Trigonal Ti6N from first principles

The starting structure is a calculated one, made by putting other elements into a structure from the Materials Project or the Crystallography Open Database and relaxing it with the learned potential PET-OMat.

How was it computed?
The geometry is from r2SCAN (our DFT code, 500 eV cutoff) under symmetry constraints. Values from the hybrid HSE06 (our DFT code) and PBEsol (our DFT code) follow a separate relaxation.

Computing times, on virtual CPUs of a shared AMD EPYC server
Method | k-points | One run
r2SCAN (our DFT code) | 8×8×8 | 33 s on 1 CPU
PBEsol (our DFT code) | 8×8×8 | 24 s on 1 CPU
SCAN (VASP) | 8×8×8 | not given
r2SCAN-L (VASP) | 8×8×8 | not given
HSE06 (our DFT code) | 7×7×7 | 45 s on 4 CPUs
HSE12s (our DFT code) | 7×7×7 | 48 s on 4 CPUs
PBEsol+DMFT (w2dynamics) | 10×10×10 | not given
One run is the wall time to compute the 7-atom cell from scratch, at fixed geometry with those k-points, plus any analysis of its bands, orbitals and charges, which differs between methods. DMFT's k-points and times are for primitive cells, which can have fewer atoms, and one run covers its bands and all the iterations of its loop.

The resistivity is only the part that phonons cause in a perfect, ordered crystal, by the Boltzmann equation with harmonic phonons and no thermal expansion. In tests, half of 74 compounds measured 1.1 to 2 times r2SCAN's value, or 1.2 to 2.1 times PBEsol's, in part from their defects. A quarter measured more, carbides often several times as much, and a few about a third less than was computed. With a mean free path under about 3 nm a real metal's resistivity begins to saturate. That is left out, and may be why PBEsol puts titanium's and vanadium's about 25% high. Vanadium's is 60% high in r2SCAN, which makes its coupling too strong. The mean over directions is the inverse of the mean conductivity, and is near a polycrystal's value. HSE06 tends to make a metal's bands too wide and its moments too large, so a GGA is often nearer to measurement.

Where are the atoms?
The crystal is trigonal, P-31m (No. 162), with a = 5.115 Å, c = 4.752 Å. Its sites are N 1a (0, 0, 0); Ti 6k (0, 0.3269, 0.258).

What does the calculation predict?
Property | r2SCAN | HSE06 | PBEsol
Formation energy (eV/atom) | −0.617 | −0.620 | −0.601
Volume per atom (Å³) | 15.38 | 15.17 | 14.95
Resistivity from phonons at 300 K (mean over directions), in μΩ cm | 98.4 | n/a | n/a
Bulk modulus (GPa) | n/a | n/a | 140

It has no band gap in r2SCAN, and the states at the Fermi level are mainly Ti d. It has none in HSE06 or HSE12s either. Dynamical mean-field theory (PBEsol+DMFT in w2dynamics; U = 4.6 eV and J = 0.57 eV on Ti d; a static U of 6 eV on N p) describes the paramagnet at 600 K. Such results depend on U and J, and some true Mott insulators stay metals. The paramagnet is a Fermi liquid. It has a mass enhancement of 1.2 and no large unscreened d moment.

What is known of its stability?
At 0 K, r2SCAN finds no imaginary vibration in a supercell of 84 atoms.